Computed properties of Cr2Co3 (I4/mmm)

Cr2Co3 was derived from Cr2Rh3 (I4/mmm) by replacing Rh by Co.

VASP relaxed the cell in PBEsol, with PBE PAW potentials (Cr_pv, Co), a 500 eV cutoff, Gaussian smearing of 0.1 eV. A copy was also relaxed with the machine-learned potential SevenNet-l3i5 and r2SCAN (VASP).

Computing times, on virtual CPUs of a shared Intel Xeon server
Method | k-points | One run
PBEsol (VASP) | 14×14×14 | 2.9 min on 4 CPUs
r2SCAN (VASP) | 14×14×14 | 14 min on 16 CPUs
SevenNet-l3i5 | n/a | under 1 s on 1 CPU
One run is the wall time to compute the 5-atom cell from scratch, at fixed geometry with those k-points, plus any analysis of its bands, orbitals and charges, which differs between methods.

In a related crystal, the spin moment per atom still moved on a denser k-mesh. The density of states is a broadened average over interpolated bands, and can be 20% or more from the value at the Fermi level itself. Bulk Cr2Co3 was computed with parallel spins. At its relaxed geometry under PBEsol, the lower of two antiparallel starts ends within 15 meV per magnetic atom, so the true order is left open.

The crystal is tetragonal, I4/mmm (No. 139), with a = 2.441 Å, c = 17.334 Å. Its sites are Cr 4e (0, 0, 0.3996); Co 2a (0, 0, 0), 4e (0, 0, 0.2001).

Property | PBEsol | SevenNet-l3i5 | r2SCAN
Formation energy (eV/atom) | 0.036 | −0.033 | n/a
Spin moment per atom (μB) | 0.10 | n/a | 0.55
Volume per atom (Å³) | 10.33 | 10.73 | n/a
Bulk modulus (GPa) | n/a | 272 | n/a
Density of states at E_F (states/eV per atom) | 1.20 | n/a | 0.79

It has no band gap in PBEsol, and the states at the Fermi level are mainly Co d and Cr d.

At 0 K, SevenNet-l3i5 finds no imaginary vibration in a supercell of 80 atoms. In PBEsol it is unstable against its elements.